Relaxed structures: SrMg6La5

The outermost plane of La on both faces of a (001) film of SrMg6La5 was replaced by Pr, Nd or Lu. The film has 12 atoms in its cell. They relaxed, at the in-plane lattice that an earlier step gave it.

A (001) film of SrMg6La5, about 8 Å thick ({110} on the underlying cubic axes), relaxed in PBEsol (our DFT code):
12
Lattice="5.5648 0 0 0 7.8923 0 0 0 18.6547" pbc="T T F"
Mg 2.782 1.919 6.551
La 0 3.946 6.603
Mg 2.782 5.974 6.551
La 0 0 6.666
La 2.782 0 9.327
Mg 0 1.979 9.327
Sr 2.782 3.946 9.327
Mg 0 5.913 9.327
La 0 0 11.989
Mg 2.782 1.919 12.104
La 0 3.946 12.052
Mg 2.782 5.974 12.104

A (001) film of SrMg6La5, about 8 Å thick ({110} on the underlying cubic axes), relaxed in r2SCAN (our DFT code):
12
Lattice="5.5648 0 0 0 7.8923 0 0 0 18.6547" pbc="T T F"
Mg 2.782 1.916 6.497
La 0 3.946 6.533
Mg 2.782 5.976 6.497
La 0 0 6.604
La 2.782 0 9.327
Mg 0 1.994 9.327
Sr 2.782 3.946 9.327
Mg 0 5.899 9.327
La 0 0 12.051
La 0 3.946 12.122
Mg 2.782 1.916 12.158
Mg 2.782 5.976 12.158

A (001) film of SrMg6La5, about 8 Å thick ({110} on the underlying cubic axes), relaxed in optB88-vdW (SIESTA):
12
Lattice="5.5648 0 0 0 7.8923 0 0 0 18.6547" pbc="T T F"
Mg 2.782 1.921 6.464
Mg 2.782 5.972 6.464
La 0 3.946 6.611
La 0 0 6.654
La 2.782 0 9.327
Mg 0 1.975 9.327
Sr 2.782 3.946 9.327
Mg 0 5.918 9.327
La 0 0 12.001
La 0 3.946 12.043
Mg 2.782 1.921 12.191
Mg 2.782 5.972 12.191

A (001) film of SrMg6La5, about 8 Å thick ({110} on the underlying cubic axes), with Nd for the outermost La, spin-polarized, relaxed in PBEsol (our DFT code):
12
Lattice="5.5648 0 0 0 7.8923 0 0 0 18.5536" pbc="T T F"
Nd 0 0 6.547
Mg 2.782 1.923 6.519
Nd 0 3.946 6.542
Mg 2.782 5.969 6.519
La 2.782 0 9.277
Mg 0 1.93 9.277
Sr 2.782 3.946 9.277
Mg 0 5.963 9.277
Nd 0 0 12.007
Mg 2.782 1.923 12.034
Nd 0 3.946 12.011
Mg 2.782 5.969 12.034

A (001) film of SrMg6La5, about 8 Å thick ({110} on the underlying cubic axes), with Nd for the outermost La, spin-polarized, relaxed in r2SCAN (our DFT code):
12
Lattice="5.5648 0 0 0 7.8923 0 0 0 18.5536" pbc="T T F"
Nd 0 3.946 6.387
Nd 0 0 6.457
Mg 2.782 1.912 6.467
Mg 2.782 5.98 6.467
La 2.782 0 9.277
Mg 0 1.944 9.277
Sr 2.782 3.946 9.277
Mg 0 5.948 9.277
Nd 0 0 12.097
Mg 2.782 1.912 12.087
Mg 2.782 5.98 12.087
Nd 0 3.946 12.167

A (001) film of SrMg6La5, about 8 Å thick ({110} on the underlying cubic axes), with Lu for the outermost La, relaxed in PBEsol (our DFT code):
12
Lattice="5.5648 0 0 0 7.8923 0 0 0 18.5536" pbc="T T F"
Mg 2.782 1.93 6.534
Mg 2.782 5.963 6.534
Lu 0 3.946 6.779
Lu 0 0 6.873
La 2.782 0 9.277
Mg 0 2.009 9.277
Sr 2.782 3.946 9.277
Mg 0 5.883 9.277
Lu 0 0 11.68
Lu 0 3.946 11.774
Mg 2.782 1.93 12.02
Mg 2.782 5.963 12.02

A (001) film of SrMg6La5, about 8 Å thick ({110} on the underlying cubic axes), with Lu for the outermost La, relaxed in r2SCAN (our DFT code):
12
Lattice="5.5648 0 0 0 7.8923 0 0 0 18.5536" pbc="T T F"
Mg 2.782 1.936 6.474
Mg 2.782 5.957 6.474
Lu 0 3.946 6.742
Lu 0 0 6.837
La 2.782 0 9.277
Mg 0 2.013 9.277
Sr 2.782 3.946 9.277
Mg 0 5.879 9.277
Lu 0 0 11.717
Lu 0 3.946 11.812
Mg 2.782 1.936 12.079
Mg 2.782 5.957 12.079

A (001) film of SrMg6La5, about 8 Å thick ({110} on the underlying cubic axes), with Lu for the outermost La, relaxed in optB88-vdW (SIESTA):
12
Lattice="5.5648 0 0 0 7.8923 0 0 0 18.5536" pbc="T T F"
Mg 2.782 1.927 6.476
Mg 2.782 5.966 6.476
Lu 0 0 6.846
Lu 0 3.946 6.764
La 2.782 0 9.277
Mg 0 2.004 9.277
Sr 2.782 3.946 9.277
Mg 0 5.888 9.277
Lu 0 0 11.708
Lu 0 3.946 11.79
Mg 2.782 1.927 12.078
Mg 2.782 5.966 12.078
